Relaxed structures: HfMoGe

One point defect at a time was put into HfMoGe: Ge vacancy (next to 3 Hf and 6 Mo); Ge vacancy (next to 6 Hf and 3 Mo); Hf-on-Mo antisite. The perfect cell has 27 atoms. Its lattice was held, and the atoms relaxed.

HfMoGe (P31m), relaxed in r2SCAN:
{"group": "P31m", "cell": {"a": 7.141, "c": 3.482}, "sites": [["Ge", "1a", 0, 0, 0.0002], ["Ge", "2b", "1/3", "2/3", 0.5001], ["Hf", "3c", 0, 0.3912, 0.9997], ["Mo", "3c", 0, 0.7403, 0.5002]]}

HfMoGe (P31m), relaxed in PBEsol:
{"group": "P31m", "cell": {"a": 7.093, "c": 3.46}, "sites": [["Ge", "1a", 0, 0, 0.0003], ["Ge", "2b", "1/3", "2/3", 0.5], ["Hf", "3c", 0, 0.3936, 0.9997], ["Mo", "3c", 0, 0.7401, 0.5002]]}

A neutral Ge vacancy (next to 3 Hf and 6 Mo) in HfMoGe (P31m), 27-atom cell, relaxed in r2SCAN:
26
Lattice="-3.5704 -6.1841 3.482 7.1408 0 3.482 -3.5704 6.1841 3.482" pbc="T T T"
Mo -0.615 -1.032 1.132
Mo -0.943 1.438 1.584
Mo 1.714 -0.102 1.661
Hf 1.39 2.381 3.43
Hf -2.071 3.656 3.419
Hf -2.016 -3.606 3.533
Hf 1.462 -2.511 3.477
Ge -0.062 -0.116 3.512
Hf -2.903 0.037 3.467
Hf 4.029 -0.035 3.498
Mo -0.948 1.606 5.118
Ge -3.561 -2.043 5.215
Mo 1.813 -0.031 5.245
Ge -3.587 2.103 5.192
Ge 3.538 2.101 5.215
Ge 0.017 4.107 5.175
Ge 0.077 -4.138 5.254
Ge 3.589 -2.143 5.251
Mo -0.923 -1.628 5.324
Mo -5.411 0.09 5.283
Mo 2.622 4.75 5.359
Mo 2.91 -5.105 5.826
Hf -2.899 0.02 6.944
Ge -0.079 0.102 6.942
Hf 1.402 2.446 6.939
Hf 1.387 -2.371 7.015

A neutral Ge vacancy (next to 3 Hf and 6 Mo) in HfMoGe (P31m), 27-atom cell, relaxed in PBEsol:
26
Lattice="-3.5464 -6.1426 3.4596 7.0928 0 3.4596 -3.5464 6.1426 3.4596" pbc="T T T"
Mo -0.611 -1.024 1.04
Mo -0.918 1.454 1.46
Mo 1.736 -0.095 1.643
Ge -0.075 -0.13 3.437
Hf -2.89 0.019 3.442
Hf 1.39 2.357 3.412
Hf -2.041 3.625 3.393
Hf -1.949 -3.587 3.509
Hf 1.457 -2.517 3.461
Hf 3.973 -0.09 3.472
Mo -0.938 1.573 5.08
Ge 0.021 4.054 5.137
Ge 3.547 -2.156 5.24
Ge -3.517 -2.026 5.187
Mo 1.776 -0.036 5.221
Ge -3.55 2.073 5.152
Ge 3.513 2.075 5.175
Ge 0.097 -4.107 5.255
Mo -0.908 -1.6 5.311
Mo -5.368 0.066 5.281
Mo 2.616 4.694 5.351
Mo 2.793 -4.9 5.807
Hf -2.882 0.033 6.919
Hf 1.391 2.428 6.901
Hf 1.373 -2.332 6.987
Ge -0.099 0.132 6.961

A neutral Ge vacancy (next to 6 Hf and 3 Mo) in HfMoGe (P31m), 27-atom cell, relaxed in r2SCAN:
{"group": "R3", "cell": {"a": 12.368, "c": 10.446}, "sites": [["Ge", "3a", 0, 0, 0.167], ["Ge", "3a", 0, 0, 0.8312], ["Ge", "9b", 0, 0.6673, 0.1665], ["Ge", "9b", 0.0005, 0.3334, 0.3337], ["Hf", "9b", 0.1973, 0.7402, 0.3347], ["Hf", "9b", 0.1978, 0.7382, 0.9997], ["Hf", "9b", 0.2006, 0.7407, 0.6654], ["Mo", "9b", 0.0813, 0.2375, 0.5003], ["Mo", "9b", 0.0842, 0.2438, 0.1674], ["Mo", "9b", 0.0848, 0.2445, 0.833]]}

A neutral Ge vacancy (next to 6 Hf and 3 Mo) in HfMoGe (P31m), 27-atom cell, relaxed in PBEsol:
{"group": "R3", "cell": {"a": 12.285, "c": 10.379}, "sites": [["Ge", "3a", 0, 0, 0.1654], ["Ge", "3a", 0, 0, 0.8327], ["Ge", "9b", 0, 0.667, 0.1665], ["Ge", "9b", 0.0006, 0.3335, 0.3336], ["Hf", "9b", 0.1978, 0.739, 0.3345], ["Hf", "9b", 0.1983, 0.737, 0.9996], ["Hf", "9b", 0.2004, 0.7393, 0.6657], ["Mo", "9b", 0.0812, 0.2368, 0.5002], ["Mo", "9b", 0.0849, 0.2442, 0.1674], ["Mo", "9b", 0.085, 0.2448, 0.8331]]}

A neutral Hf-on-Mo antisite in HfMoGe (P31m), 27-atom cell, relaxed in r2SCAN:
27
Lattice="-3.5704 -6.1841 3.482 7.1408 0 3.482 -3.5704 6.1841 3.482" pbc="T T T"
Mo -0.956 -1.531 1.736
Mo 1.804 0.063 1.736
Hf -0.901 1.561 1.75
Hf -2.091 -3.748 3.455
Hf 1.414 -2.45 3.476
Hf -2.857 -0.06 3.519
Hf 4.291 -0.064 3.455
Hf 1.48 2.445 3.519
Hf -2.194 3.8 3.526
Ge 0.03 -0.052 3.592
Mo 2.634 -4.562 5.198
Ge 0.015 -4.139 5.21
Ge -3.579 -2.063 5.247
Ge 3.578 -2.083 5.21
Mo -5.267 0.024 5.184
Mo -0.933 1.616 5.238
Ge -3.567 2.082 5.216
Ge 3.576 2.069 5.247
Ge -0.019 4.13 5.216
Mo 2.613 4.574 5.184
Mo -0.933 -1.642 5.266
Mo 1.888 -0.013 5.266
Hf 1.382 -2.394 6.916
Hf -2.802 0.011 6.957
Ge -0.009 0.015 6.96
Hf 1.392 2.433 6.957
Ge 0.013 -0.022 10.339

A neutral Hf-on-Mo antisite in HfMoGe (P31m), 27-atom cell, relaxed in PBEsol:
27
Lattice="-3.5464 -6.1426 3.4596 7.0928 0 3.4596 -3.5464 6.1426 3.4596" pbc="T T T"
Mo -0.943 -1.537 1.724
Mo 1.802 0.048 1.724
Hf -0.906 1.57 1.737
Hf -2.078 -3.713 3.434
Hf 4.255 -0.057 3.434
Hf 1.409 -2.44 3.455
Hf -2.836 -0.05 3.491
Hf 1.461 2.431 3.491
Hf -2.173 3.763 3.499
Ge 0.029 -0.05 3.554
Mo 2.617 -4.534 5.166
Ge 0.013 -4.11 5.176
Ge 3.553 -2.066 5.176
Ge -3.549 -2.037 5.212
Mo -0.926 -1.628 5.231
Mo -5.231 0.022 5.153
Mo 1.873 -0.012 5.231
Mo -0.925 1.602 5.205
Ge -3.539 2.063 5.184
Ge 3.539 2.055 5.212
Ge -0.017 4.097 5.184
Mo 2.596 4.541 5.153
Hf 1.379 -2.388 6.874
Hf -2.795 0.013 6.917
Ge -0.007 0.013 6.918
Hf 1.387 2.427 6.917
Ge 0.012 -0.021 10.285
